HfAg7Au (Imm2)

HfAg7Au was built from TiAu8 (I4/mmm) by replacing Ti by Hf, then replacing 87.5% of the Au by Ag in an ordered pattern.

We optimised the atoms and lattice with plane-wave r2SCAN in VASP, keeping the symmetry. For comparison we relaxed it with PBEsol (VASP) and the machine-learned potential MACE-MPA-0.

Computing times, on virtual CPUs of a shared AMD EPYC server
Method | k-points | One run
r2SCAN (VASP) | 8×8×8 | not given
r2SCAN (GPAW) | 8×8×8 | 13 min on 8 CPUs
PBEsol (VASP) | 8×8×8 | not given
MACE-MPA-0 | n/a | under 1 s on 1 CPU
One run is the wall time to compute the 9-atom cell from scratch, at fixed geometry with those k-points, plus any analysis of its bands, orbitals and charges, which differs between methods.

The density of states is a broadened average over interpolated bands, and can be 20% or more from the value at the Fermi level itself.

The crystal is orthorhombic (Imm2). Its primitive cell in POSCAR format:
HfAg7Au
1.0
-4.4609 4.3993 2.0375
4.4609 -4.3993 2.0375
4.4609 4.3993 -2.0375
Hf Ag Au
1 7 1
Direct
0.9938 0 0.9938
0.3341 0.327 0.6611
0.6628 0.6649 0.3278
0.3341 0.673 0.007
0.6628 0.3351 0.9979
0.0017 0.3352 0.3369
0.0017 0.6648 0.6665
0.3317 0 0.3317
0.6774 0 0.6774

Method | Formation energy (eV/atom) | Volume per atom (Å³) | Bulk modulus (GPa) | Density of states within 0.4 eV of E_F (states/eV per atom)
r2SCAN | 0.026 | 17.77 | n/a | 0.50
PBEsol | 0.001 | 17.13 | n/a | 0.53
MACE-MPA-0 | −0.012 | 18.27 | 91 | n/a

It has no band gap in r2SCAN, and the states at the Fermi level are mainly Hf d, Ag d and Ag p.

At 0 K, MACE-MPA-0 finds no imaginary vibration in a supercell of 72 atoms. In r2SCAN it is unstable against its elements.